Relaxed structures: MgIr4Zn2Ga

One point defect at a time was put into MgIr4Zn2Ga: Zn vacancy (site 1 of 2); Zn vacancy (site 2 of 2); Ga-on-Zn antisite (site 2 of 2). The perfect cell has 32 atoms. Its lattice was held, and the atoms relaxed.

MgIr4Zn2Ga (P4/mmm), relaxed in PBEsol:
{"group": "P4/mmm", "cell": {"a": 4.262, "c": 6.039}, "sites": [["Ga", "1d", 0.5, 0.5, 0.5], ["Ir", "4i", 0, 0.5, 0.2574], ["Mg", "1a", 0, 0, 0], ["Zn", "1b", 0, 0, 0.5], ["Zn", "1c", 0.5, 0.5, 0]]}

A neutral Zn vacancy (site 1 of 2) in MgIr4Zn2Ga (P4/mmm), 32-atom cell, relaxed in r2SCAN:
{"group": "I4/mmm", "cell": {"a": 8.546, "c": 12.122}, "sites": [["Ga", "8h", 0.2476, 0.2476, 0], ["Ir", "16n", 0, 0.2456, 0.1188], ["Ir", "16n", 0, 0.2492, 0.3791], ["Mg", "4d", 0, 0.5, 0.25], ["Mg", "4e", 0, 0, 0.2494], ["Zn", "2b", 0, 0, 0.5], ["Zn", "4c", 0, 0.5, 0], ["Zn", "8f", 0.25, 0.25, 0.25]]}

A neutral Zn vacancy (site 1 of 2) in MgIr4Zn2Ga (P4/mmm), 32-atom cell, relaxed in PBEsol:
{"group": "I4/mmm", "cell": {"a": 8.523, "c": 12.078}, "sites": [["Ga", "8h", 0.2479, 0.2479, 0], ["Ir", "16n", 0, 0.2447, 0.1186], ["Ir", "16n", 0, 0.2495, 0.3793], ["Mg", "4d", 0, 0.5, 0.25], ["Mg", "4e", 0, 0, 0.25], ["Zn", "2b", 0, 0, 0.5], ["Zn", "4c", 0, 0.5, 0], ["Zn", "8f", 0.25, 0.25, 0.25]]}

A neutral Zn vacancy (site 2 of 2) in MgIr4Zn2Ga (P4/mmm), 32-atom cell, relaxed in r2SCAN:
{"group": "I4/mmm", "cell": {"a": 8.546, "c": 12.122}, "sites": [["Ga", "4d", 0, 0.5, 0.25], ["Ga", "4e", 0, 0, 0.2455], ["Ir", "16n", 0, 0.2483, 0.3718], ["Ir", "16n", 0, 0.2494, 0.1282], ["Mg", "8h", 0.2482, 0.2482, 0], ["Zn", "2b", 0, 0, 0.5], ["Zn", "4c", 0, 0.5, 0], ["Zn", "8f", 0.25, 0.25, 0.25]]}

A neutral Zn vacancy (site 2 of 2) in MgIr4Zn2Ga (P4/mmm), 32-atom cell, relaxed in PBEsol:
{"group": "I4/mmm", "cell": {"a": 8.523, "c": 12.078}, "sites": [["Ga", "4d", 0, 0.5, 0.25], ["Ga", "4e", 0, 0, 0.2545], ["Ir", "16n", 0, 0.2483, 0.1285], ["Ir", "16n", 0, 0.2492, 0.3721], ["Mg", "8h", 0.2484, 0.2484, 0.5], ["Zn", "2a", 0, 0, 0], ["Zn", "4c", 0, 0.5, 0], ["Zn", "8f", 0.25, 0.25, 0.25]]}

A neutral Ga-on-Zn antisite (site 2 of 2) in MgIr4Zn2Ga (P4/mmm), 32-atom cell, relaxed in r2SCAN:
{"group": "I4/mmm", "cell": {"a": 8.546, "c": 12.122}, "sites": [["Ga", "2a", 0, 0, 0], ["Ga", "4d", 0, 0.5, 0.25], ["Ga", "4e", 0, 0, 0.252], ["Ir", "16n", 0, 0.2482, 0.1275], ["Ir", "16n", 0, 0.251, 0.3708], ["Mg", "8h", 0.2485, 0.2485, 0.5], ["Zn", "2b", 0, 0, 0.5], ["Zn", "4c", 0, 0.5, 0], ["Zn", "8f", 0.25, 0.25, 0.25]]}

A neutral Ga-on-Zn antisite (site 2 of 2) in MgIr4Zn2Ga (P4/mmm), 32-atom cell, relaxed in PBEsol:
{"group": "I4/mmm", "cell": {"a": 8.523, "c": 12.078}, "sites": [["Ga", "2b", 0, 0, 0.5], ["Ga", "4d", 0, 0.5, 0.25], ["Ga", "4e", 0, 0, 0.2481], ["Ir", "16n", 0, 0.2484, 0.3724], ["Ir", "16n", 0, 0.251, 0.1293], ["Mg", "8h", 0.2484, 0.2484, 0], ["Zn", "2a", 0, 0, 0], ["Zn", "4c", 0, 0.5, 0], ["Zn", "8f", 0.25, 0.25, 0.25]]}
